Monoclinic HfPtSe3Te from first principles

The starting structure is that of HfSe2 (P-3m1), with 1/4 of the Se replaced by Te and 1/2 of the Hf replaced by Pt in one ordered arrangement.

How was it computed?
r2SCAN+D3(BJ): meta-GGA DFT (our DFT code), gave the structure
rVV10: plane-wave DFT (our DFT code), relaxed for itself
LDA: plane-wave DFT (VASP), at the r2SCAN+D3(BJ) geometry

Computing times, on virtual CPUs of a shared AMD EPYC server
Method | k-points | One run
r2SCAN+D3(BJ) (our DFT code) | 7×5×7 | 3.2 min on 2 CPUs
r2SCAN+D3(BJ) (VASP) | 7×5×7 | not given
rVV10 (our DFT code) | 7×5×7 | 2.1 min on 2 CPUs
LDA (VASP) | 7×5×7 | not given
r2SCAN (VASP) | 7×5×7 | not given
HSE06+D3(BJ) (our DFT code) | 7×5×7 | 2 min on 16 CPUs
HISS (our DFT code) | 7×5×7 | 1.8 min on 16 CPUs
One run is the wall time to compute the 12-atom cell from scratch, at fixed geometry with those k-points, plus any analysis of its bands, orbitals and charges, which differs between methods.

The density of states is a broadened average over interpolated bands, and can be 20% or more from the value at the Fermi level itself.

What does the calculation predict?
Property | r2SCAN+D3(BJ) | rVV10 | LDA
Formation energy (eV/atom) | −0.850 | −0.687 | n/a
Volume per atom (Å³) | 24.97 | 25.68 | n/a
Density of states within 0.4 eV of E_F (states/eV per atom) | 0.17 | 0.25 | 0.24

It has no band gap in r2SCAN+D3(BJ), and the states at the Fermi level are mainly Se p, Te p and Pt d.

Where are the atoms?
The crystal is monoclinic (Cm). Its primitive cell in extended XYZ format, in Å:
12
Lattice="0 3.7648 0 -1.699 0 6.0362 13.2373 -1.8824 -0.1828" pbc="T T T"
Se 4.932 1.882 0.023
Se 0.561 0 4.498
Se 0.956 1.882 1.198
Se 10.253 0 4.459
Se 7.251 1.882 2.906
Se 6.73 0 5.762
Te 4.137 0 3.166
Te 11.136 1.882 1.337
Hf -0.783 1.882 3.341
Hf 6.355 0 1.172
Pt 11.508 1.882 5.674
Pt 5.344 1.882 4.603